Relaxed structures: Cs2NaSbCl6

The Na and Sb atoms of Cs2NaSbCl6 were arranged in different patterns on the sites that they share. All patterns used one cell of 20 atoms with 4 of these sites, and the atoms and the lattice relaxed.

Cs2NaSbCl6 (P4/mmm), P4/mmm order with 67% unlike pairs, relaxed in PBEsol (Quantum ESPRESSO):
{"group": "P4/mmm", "cell": {"a": 7.603, "c": 5.36}, "sites": [["Cl", "1b", 0, 0, 0.5], ["Cl", "1d", 0.5, 0.5, 0.5], ["Cl", "4j", 0.2587, 0.2587, 0], ["Cs", "2e", 0, 0.5, 0.5], ["Na", "1a", 0, 0, 0], ["Sb", "1c", 0.5, 0.5, 0]]}

Cs2NaSbCl6 (P4/mmm), P4/mmm order with 33% unlike pairs, relaxed in PBEsol (Quantum ESPRESSO):
{"group": "P4/mmm", "cell": {"a": 5.338, "c": 11.058}, "sites": [["Cl", "2e", 0, 0.5, 0.5], ["Cl", "2f", 0, 0.5, 0], ["Cl", "2g", 0, 0, 0.232], ["Cs", "2h", 0.5, 0.5, 0.3034], ["Na", "1b", 0, 0, 0.5], ["Sb", "1a", 0, 0, 0]]}
